Relaxed structures: TaB2

In TaB2, every B atom was replaced by C or P. Each began in the structure of TaB2, and the atoms and the lattice relaxed within its symmetry.

TaB2 (P6/mmm), relaxed in LDA (Quantum ESPRESSO):
{"group": "P6/mmm", "cell": {"a": 3.067, "c": 3.264}, "sites": [["B", "2d", "1/3", "2/3", 0.5], ["Ta", "1a", 0, 0, 0]]}

TaB2 (P6/mmm), relaxed in MS1 (VASP):
{"group": "P6/mmm", "cell": {"a": 3.068, "c": 3.339}, "sites": [["B", "2d", "1/3", "2/3", 0.5], ["Ta", "1a", 0, 0, 0]]}

TaB2 (P6/mmm), relaxed in SCAN (VASP):
{"group": "P6/mmm", "cell": {"a": 3.074, "c": 3.314}, "sites": [["B", "2d", "1/3", "2/3", 0.5], ["Ta", "1a", 0, 0, 0]]}

TaB2 (P6/mmm), relaxed in vdW-DF-C09 (SIESTA):
{"group": "P6/mmm", "cell": {"a": 3.101, "c": 3.283}, "sites": [["B", "2d", "1/3", "2/3", 0.5], ["Ta", "1a", 0, 0, 0]]}

TaC2 (P6/mmm), unstable to distortion according to a learned potential, relaxed in r2SCAN (VASP):
{"group": "P6/mmm", "cell": {"a": 3.244, "c": 3.023}, "sites": [["C", "2d", "1/3", "2/3", 0.5], ["Ta", "1a", 0, 0, 0]]}

TaC2 (P6/mmm), unstable to distortion according to a learned potential, relaxed in LDA (Quantum ESPRESSO):
{"group": "P6/mmm", "cell": {"a": 3.151, "c": 3.027}, "sites": [["C", "2d", "1/3", "2/3", 0.5], ["Ta", "1a", 0, 0, 0]]}

TaC2 (P6/mmm), unstable to distortion according to a learned potential, relaxed in MS1 (VASP):
{"group": "P6/mmm", "cell": {"a": 3.252, "c": 2.998}, "sites": [["C", "2d", "1/3", "2/3", 0.5], ["Ta", "1a", 0, 0, 0]]}

TaC2 (P6/mmm), unstable to distortion according to a learned potential, relaxed in SCAN (VASP):
{"group": "P6/mmm", "cell": {"a": 3.244, "c": 2.998}, "sites": [["C", "2d", "1/3", "2/3", 0.5], ["Ta", "1a", 0, 0, 0]]}

TaC2 (P6/mmm), unstable to distortion according to a learned potential, relaxed in vdW-DF-C09 (SIESTA):
{"group": "P6/mmm", "cell": {"a": 3.23, "c": 3.017}, "sites": [["C", "2d", "1/3", "2/3", 0.5], ["Ta", "1a", 0, 0, 0]]}

TaP2 (P6/mmm), unstable to distortion according to a learned potential, relaxed in r2SCAN (VASP):
{"group": "P6/mmm", "cell": {"a": 4.155, "c": 2.933}, "sites": [["P", "2d", "1/3", "2/3", 0.5], ["Ta", "1a", 0, 0, 0]]}

TaP2 (P6/mmm), unstable to distortion according to a learned potential, relaxed in PBEsol (VASP):
{"group": "P6/mmm", "cell": {"a": 4.138, "c": 2.898}, "sites": [["P", "2d", "1/3", "2/3", 0.5], ["Ta", "1a", 0, 0, 0]]}

TaP2 (P6/mmm), unstable to distortion according to a learned potential, relaxed in LDA (Quantum ESPRESSO):
{"group": "P6/mmm", "cell": {"a": 4.114, "c": 2.878}, "sites": [["P", "2d", "1/3", "2/3", 0.5], ["Ta", "1a", 0, 0, 0]]}

TaP2 (P6/mmm), unstable to distortion according to a learned potential, relaxed in MS1 (VASP):
{"group": "P6/mmm", "cell": {"a": 4.165, "c": 2.885}, "sites": [["P", "2d", "1/3", "2/3", 0.5], ["Ta", "1a", 0, 0, 0]]}

TaP2 (P6/mmm), unstable to distortion according to a learned potential, relaxed in SCAN (VASP):
{"group": "P6/mmm", "cell": {"a": 4.163, "c": 2.889}, "sites": [["P", "2d", "1/3", "2/3", 0.5], ["Ta", "1a", 0, 0, 0]]}

TaP2 (P6/mmm), unstable to distortion according to a learned potential, relaxed in vdW-DF-C09 (SIESTA):
{"group": "P6/mmm", "cell": {"a": 4.177, "c": 2.911}, "sites": [["P", "2d", "1/3", "2/3", 0.5], ["Ta", "1a", 0, 0, 0]]}

TaC2 (P6/mmm), held on the lattice of TaB2, relaxed in r2SCAN (VASP):
{"group": "P6/mmm", "cell": {"a": 3.094, "c": 3.308}, "sites": [["C", "2d", "1/3", "2/3", 0.5], ["Ta", "1a", 0, 0, 0]]}

TaC2 (P6/mmm), held on the lattice of TaB2, relaxed in LDA (Quantum ESPRESSO):
{"group": "P6/mmm", "cell": {"a": 3.067, "c": 3.264}, "sites": [["C", "2d", "1/3", "2/3", 0.5], ["Ta", "1a", 0, 0, 0]]}

TaC2 (P6/mmm), held on the lattice of TaB2, relaxed in MS1 (VASP):
{"group": "P6/mmm", "cell": {"a": 3.068, "c": 3.339}, "sites": [["C", "2d", "1/3", "2/3", 0.5], ["Ta", "1a", 0, 0, 0]]}

TaC2 (P6/mmm), held on the lattice of TaB2, relaxed in SCAN (VASP):
{"group": "P6/mmm", "cell": {"a": 3.074, "c": 3.314}, "sites": [["C", "2d", "1/3", "2/3", 0.5], ["Ta", "1a", 0, 0, 0]]}

TaC2 (P6/mmm), held on the lattice of TaB2, relaxed in vdW-DF-C09 (SIESTA):
{"group": "P6/mmm", "cell": {"a": 3.101, "c": 3.284}, "sites": [["C", "2d", "1/3", "2/3", 0.5], ["Ta", "1a", 0, 0, 0]]}
